Crystal record: RuNiCoAl2 (I4mm)

This crystal was modelled from RuNiAgAl2 (I4mm; itself made from Ru2Al3 by substitution) by replacing Ag by Co.

Method
The geometry is from PBE (VASP, 500 eV cutoff) under symmetry constraints. Values from the machine-learned potential MACE-MPA-0 follow a separate relaxation.

Computing times, on virtual CPUs of a shared server
Method | k-points | One run
PBE (VASP) | 11×11×11 | 3.7 min on 1 CPU
MACE-MPA-0 | n/a | under 1 s on 1 CPU
One run is the wall time to compute the 5-atom cell from scratch, at fixed geometry with those k-points, plus any analysis of its bands, orbitals and charges, which differs between methods.

A machine-learned potential finds that this structure, once disturbed, distorts and gains at least 27 meV per atom. The density of states is a broadened average over interpolated bands, and can be 20% or more from the value at the Fermi level itself. Bulk RuNiCoAl2 was computed with parallel spins. At its relaxed geometry under PBE, one antiparallel start ends within 15 meV per magnetic atom, so the true order is left open.

Structure
The crystal is tetragonal (I4mm). Its primitive cell in extended XYZ format, in Å:
5
Lattice="0 -3.0918 0 -3.0918 0 0 1.5459 -1.5459 -6.7681" pbc="T T T"
Al 0 -3.092 -2.622
Al -1.546 -1.546 -4.265
Ni 0 -3.092 -5.348
Ru -1.546 -1.546 -1.339
Co -1.546 -1.546 -6.73

Properties
Formation energy (eV/atom): PBE gives −0.249, MACE-MPA-0 gives −0.232
Spin moment per atom (μB): PBE gives 0.48
Volume per atom (Å³): PBE gives 12.94, MACE-MPA-0 gives 12.80
Bulk modulus (GPa): MACE-MPA-0 gives 164
Density of states at E_F (states/eV per atom): PBE gives 0.75

It has no band gap in PBE, and the states at the Fermi level are mainly Co d and Ru d.

Stability
At 0 K, MACE-MPA-0 finds it unstable, with imaginary vibration in a supercell of 80 atoms (down to 86i cm⁻¹).